Relaxed structures: Zr2MnIr2CuAl2

In Zr2MnIr2CuAl2, one Ir atom in 8 (site 1 of 2) was replaced by Ag or Pt. All runs used one cell of 32 atoms, in which the atoms and the lattice relaxed.

Zr2MnIr2CuAl2 (P-4m2), relaxed in r2SCAN:
{"group": "P-4m2", "cell": {"a": 4.398, "c": 6.292}, "sites": [["Al", "2g", 0, 0.5, 0.7587], ["Cu", "1c", 0.5, 0.5, 0.5], ["Ir", "1b", 0.5, 0.5, 0], ["Ir", "1d", 0, 0, 0.5], ["Mn", "1a", 0, 0, 0], ["Zr", "2g", 0, 0.5, 0.2467]]}

Zr2MnIr2CuAl2 (P-4m2), relaxed in r2SCAN+rVV10:
{"group": "P-4m2", "cell": {"a": 4.386, "c": 6.276}, "sites": [["Al", "2g", 0, 0.5, 0.7585], ["Cu", "1c", 0.5, 0.5, 0.5], ["Ir", "1b", 0.5, 0.5, 0], ["Ir", "1d", 0, 0, 0.5], ["Mn", "1a", 0, 0, 0], ["Zr", "2g", 0, 0.5, 0.2468]]}

Ag substituting for Ir (site 1 of 2) in Zr2MnIr2CuAl2 (P-4m2), 1 in 8, relaxed in r2SCAN:
{"group": "I-4m2", "cell": {"a": 8.824, "c": 12.609}, "sites": [["Ag", "2a", 0, 0, 0], ["Al", "8i", 0, 0.2493, 0.6202], ["Al", "8i", 0, 0.2552, 0.1238], ["Cu", "2c", 0, 0.5, 0.25], ["Cu", "2d", 0, 0.5, 0.75], ["Cu", "4e", 0, 0, 0.251], ["Ir", "2b", 0, 0, 0.5], ["Ir", "4f", 0, 0.5, 0.5003], ["Ir", "8h", 0.2495, 0.2505, 0.75], ["Mn", "8g", 0.2499, 0.2499, 0], ["Zr", "8i", 0, 0.2497, 0.3766], ["Zr", "8i", 0, 0.2537, 0.8744]]}

Ag substituting for Ir (site 1 of 2) in Zr2MnIr2CuAl2 (P-4m2), 1 in 8, relaxed in PBEsol:
{"group": "I-4m2", "cell": {"a": 8.778, "c": 12.525}, "sites": [["Ag", "2a", 0, 0, 0], ["Al", "8i", 0, 0.2494, 0.6215], ["Al", "8i", 0, 0.2546, 0.1245], ["Cu", "2c", 0, 0.5, 0.25], ["Cu", "2d", 0, 0.5, 0.75], ["Cu", "4e", 0, 0, 0.2498], ["Ir", "2b", 0, 0, 0.5], ["Ir", "4f", 0, 0.5, 0.0003], ["Ir", "8h", 0.2491, 0.2509, 0.75], ["Mn", "8g", 0.2491, 0.2491, 0.5], ["Zr", "8i", 0, 0.2493, 0.3765], ["Zr", "8i", 0, 0.2537, 0.8753]]}

Ag substituting for Ir (site 1 of 2) in Zr2MnIr2CuAl2 (P-4m2), 1 in 8, relaxed in HSE06:
{"group": "I-4m2", "cell": {"a": 8.82, "c": 12.606}, "sites": [["Ag", "2a", 0, 0, 0], ["Al", "8i", 0, 0.249, 0.6184], ["Al", "8i", 0, 0.2559, 0.1225], ["Cu", "2c", 0, 0.5, 0.25], ["Cu", "2d", 0, 0.5, 0.75], ["Cu", "4e", 0, 0, 0.2526], ["Ir", "2b", 0, 0, 0.5], ["Ir", "4f", 0, 0.5, 0.501], ["Ir", "8h", 0.2498, 0.2502, 0.25], ["Mn", "8g", 0.2491, 0.2491, 0], ["Zr", "8i", 0, 0.25, 0.3774], ["Zr", "8i", 0, 0.2545, 0.8738]]}

Pt substituting for Ir (site 1 of 2) in Zr2MnIr2CuAl2 (P-4m2), 1 in 8, relaxed in r2SCAN:
{"group": "I-4m2", "cell": {"a": 8.797, "c": 12.617}, "sites": [["Al", "8i", 0, 0.2499, 0.6205], ["Al", "8i", 0, 0.2526, 0.1223], ["Cu", "2c", 0, 0.5, 0.25], ["Cu", "2d", 0, 0.5, 0.75], ["Cu", "4e", 0, 0, 0.2534], ["Ir", "2b", 0, 0, 0.5], ["Ir", "4f", 0, 0.5, 0.501], ["Ir", "8h", 0.2496, 0.2504, 0.25], ["Mn", "8g", 0.2492, 0.2492, 0], ["Pt", "2a", 0, 0, 0], ["Zr", "8i", 0, 0.2504, 0.3771], ["Zr", "8i", 0, 0.2508, 0.8751]]}

Pt substituting for Ir (site 1 of 2) in Zr2MnIr2CuAl2 (P-4m2), 1 in 8, relaxed in PBEsol:
{"group": "I-4m2", "cell": {"a": 8.745, "c": 12.557}, "sites": [["Al", "8i", 0, 0.25, 0.6217], ["Al", "8i", 0, 0.2525, 0.1234], ["Cu", "2c", 0, 0.5, 0.25], ["Cu", "2d", 0, 0.5, 0.75], ["Cu", "4e", 0, 0, 0.2529], ["Ir", "2b", 0, 0, 0.5], ["Ir", "4f", 0, 0.5, 0.5009], ["Ir", "8h", 0.2498, 0.2502, 0.25], ["Mn", "8g", 0.2494, 0.2494, 0], ["Pt", "2a", 0, 0, 0], ["Zr", "8i", 0, 0.2503, 0.3772], ["Zr", "8i", 0, 0.2508, 0.8755]]}

Pt substituting for Ir (site 1 of 2) in Zr2MnIr2CuAl2 (P-4m2), 1 in 8, relaxed in r2SCAN+rVV10:
{"group": "I-4m2", "cell": {"a": 8.773, "c": 12.586}, "sites": [["Al", "8i", 0, 0.25, 0.6206], ["Al", "8i", 0, 0.2525, 0.1224], ["Cu", "2c", 0, 0.5, 0.25], ["Cu", "2d", 0, 0.5, 0.75], ["Cu", "4e", 0, 0, 0.2534], ["Ir", "2b", 0, 0, 0.5], ["Ir", "4f", 0, 0.5, 0.501], ["Ir", "8h", 0.2496, 0.2504, 0.25], ["Mn", "8g", 0.2492, 0.2492, 0], ["Pt", "2a", 0, 0, 0], ["Zr", "8i", 0, 0.2504, 0.3771], ["Zr", "8i", 0, 0.2507, 0.8751]]}

Pt substituting for Ir (site 1 of 2) in Zr2MnIr2CuAl2 (P-4m2), 1 in 8, relaxed in HSE06:
{"group": "I-4m2", "cell": {"a": 8.79, "c": 12.614}, "sites": [["Al", "8i", 0, 0.2498, 0.6186], ["Al", "8i", 0, 0.2527, 0.1206], ["Cu", "2c", 0, 0.5, 0.25], ["Cu", "2d", 0, 0.5, 0.75], ["Cu", "4e", 0, 0, 0.2537], ["Ir", "2b", 0, 0, 0.5], ["Ir", "4f", 0, 0.5, 0.5012], ["Ir", "8h", 0.2493, 0.2507, 0.25], ["Mn", "8g", 0.2489, 0.2489, 0], ["Pt", "2a", 0, 0, 0], ["Zr", "8i", 0, 0.2505, 0.3777], ["Zr", "8i", 0, 0.251, 0.8753]]}
